Relaxed structures: NaHgPbSb

In NaHgPbSb, one Sb atom in 8 was replaced by Se, Sn or Bi. All runs used one cell of 32 atoms, in which the atoms and the lattice relaxed.

NaHgPbSb (F-43m), relaxed in OFR2 (VASP):
{"group": "F-43m", "cell": {"a": 7.597}, "sites": [["Hg", "4d", 0.25, 0.25, 0.75], ["Na", "4a", 0, 0, 0], ["Pb", "4b", 0, 0, 0.5], ["Sb", "4c", 0.25, 0.25, 0.25]]}

NaHgPbSb (F-43m), relaxed in LDA (CP2K):
{"group": "F-43m", "cell": {"a": 7.453}, "sites": [["Hg", "4d", 0.25, 0.25, 0.75], ["Na", "4a", 0, 0, 0], ["Pb", "4b", 0, 0, 0.5], ["Sb", "4c", 0.25, 0.25, 0.25]]}

Se substituting for Sb in NaHgPbSb (F-43m), 1 in 8, relaxed in r2SCAN (our DFT code):
{"group": "F-43m", "cell": {"a": 15.348}, "sites": [["Hg", "4c", 0.25, 0.25, 0.25], ["Hg", "4d", 0.25, 0.25, 0.75], ["Hg", "24f", 0, 0, 0.2543], ["Na", "16e", 0.1162, 0.1162, 0.1162], ["Na", "16e", 0.1254, 0.1254, 0.6254], ["Pb", "16e", 0.1248, 0.1248, 0.8752], ["Pb", "16e", 0.1262, 0.1262, 0.3738], ["Sb", "4b", 0, 0, 0.5], ["Sb", "24g", 0.0028, 0.25, 0.75], ["Se", "4a", 0, 0, 0]]}

Se substituting for Sb in NaHgPbSb (F-43m), 1 in 8, relaxed in PBEsol (our DFT code):
{"group": "F-43m", "cell": {"a": 15.116}, "sites": [["Hg", "4c", 0.25, 0.25, 0.25], ["Hg", "4d", 0.25, 0.25, 0.75], ["Hg", "24f", 0, 0, 0.2556], ["Na", "16e", 0.1176, 0.1176, 0.1176], ["Na", "16e", 0.1259, 0.1259, 0.6259], ["Pb", "16e", 0.1235, 0.1235, 0.8765], ["Pb", "16e", 0.1268, 0.1268, 0.3732], ["Sb", "4b", 0, 0, 0.5], ["Sb", "24g", 0.002, 0.25, 0.75], ["Se", "4a", 0, 0, 0]]}

Se substituting for Sb in NaHgPbSb (F-43m), 1 in 8, relaxed in OFR2 (VASP):
{"group": "F-43m", "cell": {"a": 15.144}, "sites": [["Hg", "4c", 0.25, 0.25, 0.25], ["Hg", "4d", 0.25, 0.25, 0.75], ["Hg", "24f", 0, 0, 0.2546], ["Na", "16e", 0.1163, 0.1163, 0.1163], ["Na", "16e", 0.1254, 0.1254, 0.6254], ["Pb", "16e", 0.1243, 0.1243, 0.8757], ["Pb", "16e", 0.1267, 0.1267, 0.3733], ["Sb", "4b", 0, 0, 0.5], ["Sb", "24g", 0.0023, 0.25, 0.75], ["Se", "4a", 0, 0, 0]]}

Se substituting for Sb in NaHgPbSb (F-43m), 1 in 8, relaxed in r2SCAN+rVV10 (our DFT code):
{"group": "F-43m", "cell": {"a": 15.213}, "sites": [["Hg", "4c", 0.25, 0.25, 0.25], ["Hg", "4d", 0.25, 0.25, 0.75], ["Hg", "24f", 0, 0, 0.2544], ["Na", "16e", 0.1169, 0.1169, 0.1169], ["Na", "16e", 0.1254, 0.1254, 0.6254], ["Pb", "16e", 0.1243, 0.1243, 0.8757], ["Pb", "16e", 0.1266, 0.1266, 0.3734], ["Sb", "4b", 0, 0, 0.5], ["Sb", "24g", 0.0026, 0.25, 0.75], ["Se", "4a", 0, 0, 0]]}

Se substituting for Sb in NaHgPbSb (F-43m), 1 in 8, relaxed in HSE06 (our DFT code):
{"group": "F-43m", "cell": {"a": 15.351}, "sites": [["Hg", "4c", 0.25, 0.25, 0.25], ["Hg", "4d", 0.25, 0.25, 0.75], ["Hg", "24f", 0, 0, 0.2543], ["Na", "16e", 0.1169, 0.1169, 0.1169], ["Na", "16e", 0.1254, 0.1254, 0.6254], ["Pb", "16e", 0.1245, 0.1245, 0.8755], ["Pb", "16e", 0.1267, 0.1267, 0.3733], ["Sb", "4b", 0, 0, 0.5], ["Sb", "24g", 0.0019, 0.25, 0.75], ["Se", "4a", 0, 0, 0]]}

Se substituting for Sb in NaHgPbSb (F-43m), 1 in 8, relaxed in LDA (CP2K):
{"group": "F-43m", "cell": {"a": 14.845}, "sites": [["Hg", "4c", 0.25, 0.25, 0.25], ["Hg", "4d", 0.25, 0.25, 0.75], ["Hg", "24f", 0, 0, 0.2542], ["Na", "16e", 0.1173, 0.1173, 0.1173], ["Na", "16e", 0.1256, 0.1256, 0.6256], ["Pb", "16e", 0.1238, 0.1238, 0.8762], ["Pb", "16e", 0.1271, 0.1271, 0.3729], ["Sb", "4b", 0, 0, 0.5], ["Sb", "24g", 0.0016, 0.25, 0.75], ["Se", "4a", 0, 0, 0]]}

Sn substituting for Sb in NaHgPbSb (F-43m), 1 in 8, relaxed in r2SCAN (our DFT code):
{"group": "F-43m", "cell": {"a": 15.363}, "sites": [["Hg", "4c", 0.25, 0.25, 0.25], ["Hg", "4d", 0.25, 0.25, 0.75], ["Hg", "24f", 0, 0, 0.2459], ["Na", "16e", 0.1252, 0.1252, 0.6252], ["Na", "16e", 0.1266, 0.1266, 0.1266], ["Pb", "16e", 0.1241, 0.1241, 0.3759], ["Pb", "16e", 0.1254, 0.1254, 0.8746], ["Sb", "4b", 0, 0, 0.5], ["Sb", "24g", 0.0003, 0.25, 0.25], ["Sn", "4a", 0, 0, 0]]}

Sn substituting for Sb in NaHgPbSb (F-43m), 1 in 8, relaxed in PBEsol (our DFT code):
{"group": "F-43m", "cell": {"a": 15.138}, "sites": [["Hg", "4c", 0.25, 0.25, 0.25], ["Hg", "4d", 0.25, 0.25, 0.75], ["Hg", "24f", 0, 0, 0.2462], ["Na", "16e", 0.125, 0.125, 0.625], ["Na", "16e", 0.1262, 0.1262, 0.1262], ["Pb", "16e", 0.1243, 0.1243, 0.3757], ["Pb", "16e", 0.1256, 0.1256, 0.8744], ["Sb", "4b", 0, 0, 0.5], ["Sb", "24g", 0, 0.25, 0.25], ["Sn", "4a", 0, 0, 0]]}

Sn substituting for Sb in NaHgPbSb (F-43m), 1 in 8, relaxed in OFR2 (VASP):
{"group": "F-43m", "cell": {"a": 15.166}, "sites": [["Hg", "4c", 0.25, 0.25, 0.25], ["Hg", "4d", 0.25, 0.25, 0.75], ["Hg", "24f", 0, 0, 0.246], ["Na", "16e", 0.125, 0.125, 0.625], ["Na", "16e", 0.1272, 0.1272, 0.1272], ["Pb", "16e", 0.1241, 0.1241, 0.3759], ["Pb", "16e", 0.1254, 0.1254, 0.8746], ["Sb", "4b", 0, 0, 0.5], ["Sb", "24g", 0.0001, 0.25, 0.25], ["Sn", "4a", 0, 0, 0]]}

Sn substituting for Sb in NaHgPbSb (F-43m), 1 in 8, relaxed in r2SCAN+rVV10 (our DFT code):
{"group": "F-43m", "cell": {"a": 15.236}, "sites": [["Hg", "4c", 0.25, 0.25, 0.25], ["Hg", "4d", 0.25, 0.25, 0.75], ["Hg", "24f", 0, 0, 0.2461], ["Na", "16e", 0.1252, 0.1252, 0.6252], ["Na", "16e", 0.1264, 0.1264, 0.1264], ["Pb", "16e", 0.1242, 0.1242, 0.3758], ["Pb", "16e", 0.1254, 0.1254, 0.8746], ["Sb", "4b", 0, 0, 0.5], ["Sb", "24g", 0.0003, 0.25, 0.25], ["Sn", "4a", 0, 0, 0]]}

Sn substituting for Sb in NaHgPbSb (F-43m), 1 in 8, relaxed in HSE06 (our DFT code):
{"group": "F-43m", "cell": {"a": 15.373}, "sites": [["Hg", "4c", 0.25, 0.25, 0.25], ["Hg", "4d", 0.25, 0.25, 0.75], ["Hg", "24f", 0, 0, 0.2459], ["Na", "16e", 0.1245, 0.1245, 0.6245], ["Na", "16e", 0.1273, 0.1273, 0.1273], ["Pb", "16e", 0.1237, 0.1237, 0.3763], ["Pb", "16e", 0.1267, 0.1267, 0.8733], ["Sb", "4b", 0, 0, 0.5], ["Sb", "24g", 0.0001, 0.25, 0.25], ["Sn", "4a", 0, 0, 0]]}

Sn substituting for Sb in NaHgPbSb (F-43m), 1 in 8, relaxed in LDA (CP2K):
{"group": "F-43m", "cell": {"a": 14.874}, "sites": [["Hg", "4c", 0.25, 0.25, 0.25], ["Hg", "4d", 0.25, 0.25, 0.75], ["Hg", "24f", 0, 0, 0.2462], ["Na", "16e", 0.1251, 0.1251, 0.6251], ["Na", "16e", 0.126, 0.126, 0.126], ["Pb", "16e", 0.1244, 0.1244, 0.3756], ["Pb", "16e", 0.1254, 0.1254, 0.8746], ["Sb", "4b", 0, 0, 0.5], ["Sb", "24g", 0.0001, 0.25, 0.75], ["Sn", "4a", 0, 0, 0]]}

Bi substituting for Sb in NaHgPbSb (F-43m), 1 in 8, relaxed in r2SCAN (our DFT code):
{"group": "F-43m", "cell": {"a": 15.412}, "sites": [["Bi", "4a", 0, 0, 0], ["Hg", "4c", 0.25, 0.25, 0.25], ["Hg", "4d", 0.25, 0.25, 0.75], ["Hg", "24f", 0, 0, 0.2485], ["Na", "16e", 0.1245, 0.1245, 0.6245], ["Na", "16e", 0.1268, 0.1268, 0.1268], ["Pb", "16e", 0.1245, 0.1245, 0.3755], ["Pb", "16e", 0.1268, 0.1268, 0.8732], ["Sb", "4b", 0, 0, 0.5], ["Sb", "24g", 0.0002, 0.25, 0.25]]}

Bi substituting for Sb in NaHgPbSb (F-43m), 1 in 8, relaxed in PBEsol (our DFT code):
{"group": "F-43m", "cell": {"a": 15.186}, "sites": [["Bi", "4a", 0, 0, 0], ["Hg", "4c", 0.25, 0.25, 0.25], ["Hg", "4d", 0.25, 0.25, 0.75], ["Hg", "24f", 0, 0, 0.2488], ["Na", "16e", 0.1246, 0.1246, 0.6246], ["Na", "16e", 0.1266, 0.1266, 0.1266], ["Pb", "16e", 0.1246, 0.1246, 0.3754], ["Pb", "16e", 0.1268, 0.1268, 0.8732], ["Sb", "4b", 0, 0, 0.5], ["Sb", "24g", 0.0003, 0.25, 0.25]]}

Bi substituting for Sb in NaHgPbSb (F-43m), 1 in 8, relaxed in OFR2 (VASP):
{"group": "F-43m", "cell": {"a": 15.21}, "sites": [["Bi", "4a", 0, 0, 0], ["Hg", "4c", 0.25, 0.25, 0.25], ["Hg", "4d", 0.25, 0.25, 0.75], ["Hg", "24f", 0, 0, 0.2486], ["Na", "16e", 0.1248, 0.1248, 0.6248], ["Na", "16e", 0.1268, 0.1268, 0.1268], ["Pb", "16e", 0.1245, 0.1245, 0.3755], ["Pb", "16e", 0.1267, 0.1267, 0.8733], ["Sb", "4b", 0, 0, 0.5], ["Sb", "24g", 0.0002, 0.25, 0.25]]}

Bi substituting for Sb in NaHgPbSb (F-43m), 1 in 8, relaxed in r2SCAN+rVV10 (our DFT code):
{"group": "F-43m", "cell": {"a": 15.284}, "sites": [["Bi", "4a", 0, 0, 0], ["Hg", "4c", 0.25, 0.25, 0.25], ["Hg", "4d", 0.25, 0.25, 0.75], ["Hg", "24f", 0, 0, 0.2485], ["Na", "16e", 0.1245, 0.1245, 0.6245], ["Na", "16e", 0.1267, 0.1267, 0.1267], ["Pb", "16e", 0.1246, 0.1246, 0.3754], ["Pb", "16e", 0.1268, 0.1268, 0.8732], ["Sb", "4b", 0, 0, 0.5], ["Sb", "24g", 0.0002, 0.25, 0.25]]}

Bi substituting for Sb in NaHgPbSb (F-43m), 1 in 8, relaxed in r2SCANh (our DFT code):
{"group": "F-43m", "cell": {"a": 15.396}, "sites": [["Bi", "4a", 0, 0, 0], ["Hg", "4c", 0.25, 0.25, 0.25], ["Hg", "4d", 0.25, 0.25, 0.75], ["Hg", "24f", 0, 0, 0.2483], ["Na", "16e", 0.1245, 0.1245, 0.6245], ["Na", "16e", 0.1267, 0.1267, 0.1267], ["Pb", "16e", 0.1245, 0.1245, 0.3755], ["Pb", "16e", 0.1268, 0.1268, 0.8732], ["Sb", "4b", 0, 0, 0.5], ["Sb", "24g", 0.0002, 0.25, 0.25]]}

Bi substituting for Sb in NaHgPbSb (F-43m), 1 in 8, relaxed in HSE06 (our DFT code):
{"group": "F-43m", "cell": {"a": 15.417}, "sites": [["Bi", "4a", 0, 0, 0], ["Hg", "4c", 0.25, 0.25, 0.25], ["Hg", "4d", 0.25, 0.25, 0.75], ["Hg", "24f", 0, 0, 0.2479], ["Na", "16e", 0.1244, 0.1244, 0.6244], ["Na", "16e", 0.1268, 0.1268, 0.1268], ["Pb", "16e", 0.1245, 0.1245, 0.3755], ["Pb", "16e", 0.1269, 0.1269, 0.8731], ["Sb", "4b", 0, 0, 0.5], ["Sb", "24g", 0.0002, 0.25, 0.25]]}

Bi substituting for Sb in NaHgPbSb (F-43m), 1 in 8, relaxed in LDA (CP2K):
{"group": "F-43m", "cell": {"a": 14.923}, "sites": [["Bi", "4a", 0, 0, 0], ["Hg", "4c", 0.25, 0.25, 0.25], ["Hg", "4d", 0.25, 0.25, 0.75], ["Hg", "24f", 0, 0, 0.2494], ["Na", "16e", 0.1245, 0.1245, 0.6245], ["Na", "16e", 0.1259, 0.1259, 0.1259], ["Pb", "16e", 0.1248, 0.1248, 0.3752], ["Pb", "16e", 0.1267, 0.1267, 0.8733], ["Sb", "4b", 0, 0, 0.5], ["Sb", "24g", 0.0003, 0.25, 0.25]]}
